Crystal record: Ga4AlAs5 (R3m)

Ga4AlAs5 was built from Ga4AlSb5 (R3m; itself made from GaSb by substitution) by replacing Sb by As.

How was it computed?
The DFT code relaxed the cell in PBEsol, with the DFT code's soft PAW datasets, plane waves to 420 eV, Gaussian smearing of 0.02 eV. That geometry also served for the hybrid HSE03. A copy was also relaxed with the machine-learned potential PET-OMAD-S.

Computing times, on virtual CPUs of a shared Intel Xeon (Granite Rapids) server
Method | k-points | One run
PBEsol | 8×8×8 | 4.3 min on 1 CPU
r2SCAN | 8×8×8 | 4.1 min on 6 CPUs
HSE03 | 4×4×4 | 5.1 min on 2 CPUs
PET-OMAD-S | n/a | under 1 s on 1 CPU
One run is the wall time to compute the 10-atom cell from scratch, at fixed geometry with those k-points, plus any analysis of its bands, orbitals and charges, which differs between methods.

What does the calculation predict?
Property | Method and value
Band gap (eV) | PBEsol gives 0.59, HSE03 gives 1.41
Formation energy (eV/atom) | PBEsol gives −0.339, PET-OMAD-S gives −0.334
Volume per atom (Å³) | PBEsol gives 22.70, PET-OMAD-S gives 22.76
Bulk modulus (GPa) | PET-OMAD-S gives 64
Harmonic-mean electron mass (m_e) | PBEsol gives 0.038
Harmonic-mean hole mass (m_e) | PBEsol gives 0.09

In PBEsol the gap is direct; the valence edge is mainly As p; the conduction edge is mainly Ga s and As s.

What has been measured?
The measured band gap is 1.701 eV at 293 K (Papatryfonos et al., 2021; on samples of about this composition whose sites are disordered), while HSE03 gives 1.41 eV.

What is known of its stability?
At 0 K, PBEsol finds no imaginary vibration at the zone centre.

Where are the atoms?
The crystal is trigonal (R3m). Its primitive cell in POSCAR format:
Ga4AlAs5
1.0
-4.0049 0 0
2.0025 -3.4684 0
2.0025 1.1561 16.3428
Al Ga As
1 4 5
Direct
0.5998 0.7999 0.3997
0.9999 0 0.9999
0.2 0.6 0.8
0.4003 0.2001 0.6004
0.7998 0.3999 0.1997
0.3 0.65 0.95
0.5002 0.2501 0.7503
0.7001 0.8501 0.5502
0.9 0.45 0.35
0.0999 0.0499 0.1498